Relaxed structures: Pt2CdZn

In Pt2CdZn, every Cd atom was replaced by Li, Ag or La. Each began in the structure of Pt2CdZn, and the atoms and the lattice relaxed within its symmetry.

Pt2CdZn (P4/mmm), relaxed in PBE:
{"group": "P4/mmm", "cell": {"a": 2.947, "c": 7.376}, "sites": [["Cd", "1b", 0, 0, 0.5], ["Pt", "2h", 0.5, 0.5, 0.2249], ["Zn", "1a", 0, 0, 0]]}
